Relaxed structures: Fe3GaAl

The amount of Cd in Fe3GaAl was varied, by putting it in place of one Al atom in cells of 30 and 20 atoms. In each cell the atoms and the lattice relaxed.

Cd substituting for Al in Fe3GaAl (R-3m), 16.7% Cd, spin-polarized, relaxed in PBEsol:
30
Lattice="-2.4958 1.441 6.0841 4.9765 -2.8732 6.0759 7.4682 4.307 -0.0041" pbc="T T T"
Ga 2.493 1.436 0.006
Ga 4.985 2.876 0.032
Cd -0.005 0.003 1.487
Fe 2.543 -0.006 2.051
Fe 3.738 2.147 2.055
Fe 6.208 2.104 2.071
Fe 1.237 -0.714 4.002
Fe -0.005 1.446 4.017
Fe 6.213 3.589 4.013
Fe 3.741 -0.714 4.056
Fe 4.97 1.43 4.069
Fe 3.713 3.583 4.068
Al 2.478 1.429 4.265
Al 7.47 1.447 4.261
Ga 2.475 -1.429 6.076
Ga -0.007 0.004 6.072
Ga 4.974 -0.007 6.112
Ga 4.975 2.871 6.086
Al 2.489 1.439 7.908
Al 7.466 1.432 7.904
Fe 1.233 -0.712 8.112
Fe 3.694 -0.672 8.149
Fe 4.982 1.437 8.135
Fe 9.898 1.444 8.145
Fe 6.249 3.548 8.131
Fe 6.254 -0.68 8.151
Fe 3.726 0.741 10.148
Fe 6.219 0.729 10.149
Fe 7.461 2.865 10.136
Al 2.483 -1.433 10.328

Cd substituting for Al in Fe3GaAl (R-3m), 25% Cd, spin-polarized, relaxed in PBEsol:
20
Lattice="-4.9884 0 0 -2.4942 -4.3201 0 -2.4942 -1.44 12.1541" pbc="T T T"
Ga -4.988 -2.88 0.025
Ga -2.494 -1.44 0.035
Cd -7.483 -4.32 1.385
Fe -4.988 -4.32 2.114
Fe -6.235 -2.16 2.114
Fe -3.741 -2.16 2.114
Fe -2.494 -2.897 4.043
Fe -3.756 -0.711 4.043
Fe -1.232 -0.711 4.043
Al -4.988 -2.88 4.303
Ga -7.483 -4.32 6.098
Ga -2.494 -1.44 6.071
Al -4.988 -2.88 7.929
Fe -8.731 -5.041 8.119
Fe -6.234 -5.041 8.119
Fe -7.483 -2.878 8.119
Fe -6.235 -3.6 10.137
Fe -3.742 -3.6 10.137
Fe -4.988 -1.44 10.137
Al -2.494 -1.44 10.3
